Relaxed structures: MgCr2O4

In MgCr2O4, one O atom in 16 was replaced by N, F or Cl. All runs used one cell of 28 atoms, in which the atoms and the lattice relaxed.

N substituting for O in MgCr2O4 (I41/amd), 1 in 16, spin-polarized, relaxed in r2SCAN:
28
Lattice="0 -4.1789 -4.1789 0.012 -4.1978 4.1978 -8.2373 0.0118 -0.0118" pbc="T T T"
Cr -3.105 -3.203 -3.126
O -5.211 -5.321 -1.153
O -3.026 -3.041 -1.138
Cr -7.201 -5.218 -1.049
O -7.278 -3.226 -0.953
Cr -1.036 -3.137 -1.042
Cr -3.105 -1.053 -0.976
O -0.946 -5.126 -0.934
Mg -4.097 -4.203 0.024
Mg -0.016 -0.003 0.003
O -5.065 -7.414 0.95
O -7.266 -5.119 0.94
O -0.946 -3.245 0.947
N -3.076 -0.882 0.882
Cr -7.201 -3.13 1.039
Cr -5.139 -1.03 1.03
Cr -1.034 -5.235 1.056
O -5.211 -3.026 1.142
O -7.133 -1.137 1.137
O -1.103 -7.218 1.163
O -3.003 -5.348 1.169
Mg -6.176 -6.273 2.094
Mg -2.042 -2.123 2.123
O -1.103 -5.342 3.039
O -7.135 -3.033 3.033
Cr -5.141 -3.128 3.128
O -5.065 -5.129 3.235
O -3.164 -3.252 3.252

N substituting for O in MgCr2O4 (I41/amd), 1 in 16, spin-polarized, relaxed in PBEsol:
28
Lattice="0 -4.1809 -4.1809 0.0109 -4.2021 4.2021 -8.0908 0.0109 -0.0109" pbc="T T T"
Cr -3.054 -3.216 -3.119
O -5.095 -5.336 -1.168
Cr -7.07 -5.221 -1.052
O -3.001 -3.034 -1.147
Cr -1.023 -3.136 -1.045
Cr -3.054 -1.062 -0.965
O -0.949 -5.113 -0.923
O -7.131 -3.242 -0.939
Mg -4.019 -4.214 0.033
Mg -0.02 -0.006 0.006
O -5 -7.432 0.937
O -7.107 -5.107 0.926
O -0.949 -3.258 0.932
N -3.01 -0.879 0.879
Cr -7.07 -3.129 1.04
Cr -5.023 -1.027 1.027
Cr -1.007 -5.234 1.053
O -1.068 -7.207 1.177
O -2.96 -5.369 1.188
O -5.095 -3.013 1.155
O -7.022 -1.155 1.155
Mg -6.07 -6.28 2.099
Mg -2.011 -2.126 2.126
O -1.068 -5.358 3.026
O -7.038 -3.023 3.023
Cr -5.057 -3.127 3.127
O -5 -5.117 3.251
O -3.095 -3.271 3.271

F substituting for O in MgCr2O4 (I41/amd), 1 in 16, spin-polarized, relaxed in r2SCAN:
28
Lattice="0 -4.2163 -4.2163 -0.018 -4.208 4.208 -8.2872 -0.0176 0.0176" pbc="T T T"
O -5.123 -3.312 -3.243
O -3.026 -3.034 -1.183
O -5.275 -5.393 -1.148
Cr -1.039 -3.14 -1.076
Cr -7.26 -5.277 -1.035
O -0.954 -5.145 -0.966
O -7.319 -3.28 -0.936
O -5.123 -0.973 -0.904
Mg -4.167 -4.163 -0.054
O -0.954 -3.25 0.929
Cr -3.13 -7.285 1.028
O -7.327 -5.169 0.953
Cr -1.051 -5.247 1.031
O -1.109 -7.25 1.133
O -3.018 -5.267 1.051
Cr -7.26 -3.181 1.061
Cr -5.261 -1.083 1.083
O -5.275 -3.068 1.177
O -7.195 -1.17 1.17
F -3.201 -1.164 1.164
Mg -6.235 -6.329 2.112
Mg -1.986 -2.22 2.22
O -1.109 -5.35 3.034
Cr -3.13 -5.244 3.069
O -7.204 -3.062 3.062
Cr -5.205 -3.183 3.183
O -3.213 -3.282 3.282
Mg -8.301 -4.222 4.222

F substituting for O in MgCr2O4 (I41/amd), 1 in 16, spin-polarized, relaxed in PBEsol:
28
Lattice="0 -4.2265 -4.2265 -0.0096 -4.21 4.21 -8.1208 -0.0096 0.0096" pbc="T T T"
O -5.035 -3.335 -3.262
O -5.136 -5.421 -1.167
O -2.988 -3.013 -1.214
Cr -7.106 -5.277 -1.052
Cr -1.009 -3.149 -1.078
O -0.957 -5.138 -0.951
O -7.137 -3.293 -0.933
O -5.035 -0.965 -0.892
Mg -4.09 -4.156 -0.07
O -7.16 -5.153 0.927
O -0.957 -3.275 0.911
Cr -3.058 -7.281 1.017
Cr -1.04 -5.259 1.032
O -1.058 -7.249 1.146
O -2.998 -5.292 1.065
Cr -7.106 -3.175 1.051
Cr -5.172 -1.088 1.088
F -3.096 -1.127 1.127
O -5.136 -3.059 1.195
O -7.093 -1.177 1.177
Mg -6.099 -6.323 2.096
Mg -1.931 -2.208 2.208
O -1.058 -5.372 3.023
O -7.073 -3.04 3.04
Cr -3.058 -5.244 3.055
Cr -5.084 -3.187 3.187
O -3.104 -3.298 3.298
Mg -0.009 -4.2 4.2

Cl substituting for O in MgCr2O4 (I41/amd), 1 in 16, spin-polarized, relaxed in r2SCAN:
28
Lattice="0 -4.2433 -4.2433 0.0166 -4.2404 4.2404 -8.368 0.0165 -0.0165" pbc="T T T"
O -5.344 -5.393 -1.18
O -3.063 -3.007 -1.236
Cr -7.317 -5.271 -1.066
Cr -1.051 -3.139 -1.104
O -7.401 -3.258 -0.985
O -0.92 -5.151 -0.947
Mg -4.197 -4.167 -0.076
Mg 0 -0.049 0.049
O -5.184 -7.514 0.928
O -7.382 -5.17 0.927
O -0.92 -3.296 0.908
Cr -3.161 -7.295 1.017
Cr -1.021 -5.264 1.021
Cr -7.317 -3.178 1.028
Cr -5.361 -1.045 1.045
O -1.116 -7.259 1.083
O -3.045 -5.295 1.051
O -5.344 -3.063 1.15
O -7.324 -1.175 1.175
Cl -3.001 -1.173 1.173
Mg -6.278 -6.33 2.087
Mg -1.642 -2.533 2.533
O -1.116 -5.326 3.016
Cr -3.161 -5.261 3.051
O -7.317 -3.055 3.055
Cr -5.263 -3.162 3.162
O -5.184 -5.171 3.27
O -3.257 -3.295 3.295

Cl substituting for O in MgCr2O4 (I41/amd), 1 in 16, spin-polarized, relaxed in PBEsol:
28
Lattice="0 -4.2501 -4.2501 0.0345 -4.2433 4.2433 -8.1795 0.0346 -0.0346" pbc="T T T"
O -3.025 -2.989 -1.261
O -5.185 -5.404 -1.21
Cr -7.141 -5.258 -1.088
Cr -1.029 -3.133 -1.118
O -7.2 -3.263 -0.987
O -0.922 -5.126 -0.945
Mg -4.095 -4.167 -0.083
Mg -0.001 -0.062 0.062
O -5.074 -7.53 0.901
O -7.177 -5.143 0.893
O -0.922 -3.305 0.876
Cr -3.076 -7.302 1.007
Cr -0.989 -5.261 1.011
Cr -7.141 -3.162 1.008
Cr -5.218 -1.039 1.039
O -1.057 -7.246 1.083
O -3.007 -5.326 1.076
O -5.185 -3.04 1.154
O -7.161 -1.173 1.173
Cl -2.881 -1.151 1.151
Mg -6.117 -6.321 2.071
Mg -1.52 -2.556 2.556
O -1.057 -5.333 2.996
O -7.208 -3.021 3.021
Cr -3.076 -5.257 3.052
Cr -5.144 -3.15 3.15
O -5.074 -5.152 3.28
O -3.155 -3.302 3.302
